Relaxed structures: SrAuP

In SrAuP, one Sr atom in 12 (site 1 of 2) was replaced by Ca, Ag or Ba. All runs used one cell of 36 atoms, in which the atoms and the lattice relaxed.

Ca substituting for Sr (site 1 of 2) in SrAuP (P-6m2), 1 in 12, relaxed in r2SCAN:
{"group": "P-6m2", "cell": {"a": 8.652, "c": 12.751}, "sites": [["Au", "1f", "2/3", "1/3", 0.5], ["Au", "2h", "1/3", "2/3", 0.1635], ["Au", "3k", 0.1668, 0.3337, 0.5], ["Au", "6n", 0.3301, 0.1651, 0.1614], ["Ca", "1a", 0, 0, 0], ["P", "1d", "1/3", "2/3", 0.5], ["P", "2i", "2/3", "1/3", 0.1701], ["P", "3k", 0.3332, 0.1666, 0.5], ["P", "6n", 0.1662, 0.3323, 0.1683], ["Sr", "2g", 0, 0, 0.3332], ["Sr", "3j", 0.5003, 0.0005, 0], ["Sr", "6n", 0.5005, 0.0009, 0.3328]]}

Ca substituting for Sr (site 1 of 2) in SrAuP (P-6m2), 1 in 12, relaxed in PBEsol:
{"group": "P-6m2", "cell": {"a": 8.558, "c": 12.646}, "sites": [["Au", "1f", "2/3", "1/3", 0.5], ["Au", "2h", "1/3", "2/3", 0.1635], ["Au", "3k", 0.1668, 0.3336, 0.5], ["Au", "6n", 0.3306, 0.1653, 0.1614], ["Ca", "1a", 0, 0, 0], ["P", "1d", "1/3", "2/3", 0.5], ["P", "2i", "2/3", "1/3", 0.1701], ["P", "3k", 0.3332, 0.1666, 0.5], ["P", "6n", 0.1662, 0.3325, 0.1685], ["Sr", "2g", 0, 0, 0.3329], ["Sr", "3j", 0.5002, 0.0004, 0], ["Sr", "6n", 0.5004, 0.0009, 0.3326]]}

Ag substituting for Sr (site 1 of 2) in SrAuP (P-6m2), 1 in 12, relaxed in r2SCAN:
{"group": "Amm2", "cell": {"a": 12.884, "b": 8.621, "c": 14.915}, "sites": [["Ag", "2b", 0.5, 0, 0.926], ["Au", "2a", 0, 0, 0.337], ["Au", "2a", 0, 0, 0.8364], ["Au", "4c", 0.3333, 0, 0.6704], ["Au", "4c", 0.3357, 0, 0.165], ["Au", "4d", 0, 0.2498, 0.5868], ["Au", "8f", 0.3392, 0.2496, 0.9223], ["P", "2a", 0, 0, 0.1699], ["P", "2a", 0, 0, 0.6703], ["P", "4c", 0.3269, 0, 0.8369], ["P", "4c", 0.333, 0, 0.3358], ["P", "4d", 0, 0.2496, 0.92], ["P", "8f", 0.3248, 0.2483, 0.5873], ["Sr", "2b", 0.5, 0, 0.5039], ["Sr", "4c", 0.167, 0, 0.5025], ["Sr", "4c", 0.1681, 0, 0.0032], ["Sr", "4e", 0.5, 0.2438, 0.2484], ["Sr", "8f", 0.1671, 0.247, 0.2538]]}

Ag substituting for Sr (site 1 of 2) in SrAuP (P-6m2), 1 in 12, relaxed in PBEsol:
{"group": "Amm2", "cell": {"a": 12.783, "b": 8.528, "c": 14.762}, "sites": [["Ag", "2b", 0.5, 0, 0.9219], ["Au", "2a", 0, 0, 0.3369], ["Au", "2a", 0, 0, 0.8365], ["Au", "4c", 0.3331, 0, 0.6706], ["Au", "4c", 0.3354, 0, 0.1661], ["Au", "4d", 0, 0.2497, 0.5869], ["Au", "8f", 0.3401, 0.2493, 0.9223], ["P", "2a", 0, 0, 0.17], ["P", "2a", 0, 0, 0.6703], ["P", "4c", 0.3264, 0, 0.8369], ["P", "4c", 0.3336, 0, 0.3361], ["P", "4d", 0, 0.2496, 0.9202], ["P", "8f", 0.324, 0.2485, 0.5873], ["Sr", "2b", 0.5, 0, 0.5043], ["Sr", "4c", 0.1672, 0, 0.5023], ["Sr", "4c", 0.1682, 0, 0.0033], ["Sr", "4e", 0.5, 0.2438, 0.248], ["Sr", "8f", 0.167, 0.247, 0.2541]]}

Ba substituting for Sr (site 1 of 2) in SrAuP (P-6m2), 1 in 12, relaxed in r2SCAN:
{"group": "P-6m2", "cell": {"a": 8.687, "c": 12.879}, "sites": [["Au", "1f", "2/3", "1/3", 0.5], ["Au", "2h", "1/3", "2/3", 0.1671], ["Au", "3k", 0.1665, 0.3329, 0.5], ["Au", "6n", 0.3364, 0.1682, 0.169], ["Ba", "1a", 0, 0, 0], ["P", "1d", "1/3", "2/3", 0.5], ["P", "2i", "2/3", "1/3", 0.1696], ["P", "3k", 0.3335, 0.1667, 0.5], ["P", "6n", 0.1676, 0.3352, 0.1726], ["Sr", "2g", 0, 0, 0.3349], ["Sr", "3j", 0.0008, 0.5004, 0], ["Sr", "6n", 0.001, 0.5005, 0.3354]]}

Ba substituting for Sr (site 1 of 2) in SrAuP (P-6m2), 1 in 12, relaxed in PBEsol:
{"group": "P-6m2", "cell": {"a": 8.59, "c": 12.764}, "sites": [["Au", "1f", "2/3", "1/3", 0.5], ["Au", "2h", "1/3", "2/3", 0.1672], ["Au", "3k", 0.1665, 0.333, 0.5], ["Au", "6n", 0.3359, 0.1679, 0.1689], ["Ba", "1a", 0, 0, 0], ["P", "1d", "1/3", "2/3", 0.5], ["P", "2i", "2/3", "1/3", 0.1697], ["P", "3k", 0.3335, 0.1667, 0.5], ["P", "6n", 0.1675, 0.3349, 0.1724], ["Sr", "2g", 0, 0, 0.3348], ["Sr", "3j", 0.0009, 0.5004, 0], ["Sr", "6n", 0.0009, 0.5004, 0.3351]]}
